Computed properties of CoRuAl (P3m1)

CoRuAl was derived from CoAgAl (P3m1; itself made from Al by substitution) by replacing Ag by Ru.

We optimised the atoms and lattice with plane-wave PBEsol in our DFT code, keeping the symmetry. For comparison we relaxed it with the hybrid HSE06 (our DFT code) and the machine-learned potential PET-OMat-S.

Computing times, on virtual CPUs of a shared AMD EPYC server
Method | k-points | One run
PBEsol (our DFT code) | 15×15×3 | 46 s on 1 CPU
HSE06 (our DFT code) | 12×12×3 | 74 s on 8 CPUs
PET-OMat-S | n/a | under 1 s on 1 CPU
PBEsol+DMFT (w2dynamics) | 22×22×4 | not given
One run is the wall time to compute the 6-atom cell from scratch, at fixed geometry with those k-points, plus any analysis of its bands, orbitals and charges, which differs between methods. DMFT's k-points and times are for primitive cells, which can have fewer atoms, and one run covers its bands and all the iterations of its loop.

HSE06 tends to make a metal's bands too wide and its moments too large, so a GGA is often nearer to measurement. The density of states is a broadened average over interpolated bands, and can be 20% or more from the value at the Fermi level itself. The spins were started parallel, and another order may lie lower.

The crystal is trigonal (P3m1). Its primitive cell in POSCAR format:
CoRuAl
1.0
2.6856 0 0
-1.3428 2.3258 0
0 0 12.4034
Al Co Ru
2 2 2
Direct
0.3333 0.6667 0.6626
0.6667 0.3333 0.8531
0 0 0.0078
0.3333 0.6667 0.1571
0.6667 0.3333 0.3251
0 0 0.4943

At 0 K, PBEsol finds no imaginary vibration at the zone centre.

Property | PBEsol | HSE06 | PET-OMat-S
Formation energy (eV/atom) | 0.020 | n/a | 0.013
Spin moment per atom (μB) | 0.48 | 0.89 | n/a
Volume per atom (Å³) | 12.91 | n/a | 13.33
Bulk modulus (GPa) | 193 | n/a | 168
Density of states at E_F (states/eV per atom) | 0.98 | 0.39 | n/a
Shear modulus (GPa) | 100 | n/a | 84
Debye temperature from elasticity (K) | 500 | n/a | 462
Highest phonon at Γ (cm⁻¹) | 367 | n/a | 343

It has no band gap in PBEsol, and the states at the Fermi level are mainly Co d and Ru d. It has none in HSE06 either. Local-orbital PBEsol in the program CP2K has no result, as it didn't converge within the allowed steps. r2SCAN in our DFT code has no result, as its electronic state failed the program's own checks. Dynamical mean-field theory (PBEsol+DMFT in w2dynamics; U = 7.3 eV and J = 0.88 eV on Co d; U = 4.7 eV and J = 0.62 eV on Ru d) describes the paramagnet at 600 K. Such results depend on U and J. The paramagnet is a Fermi liquid. It has a mass enhancement of 1.9 and unscreened d moments of up to 0.9 μB.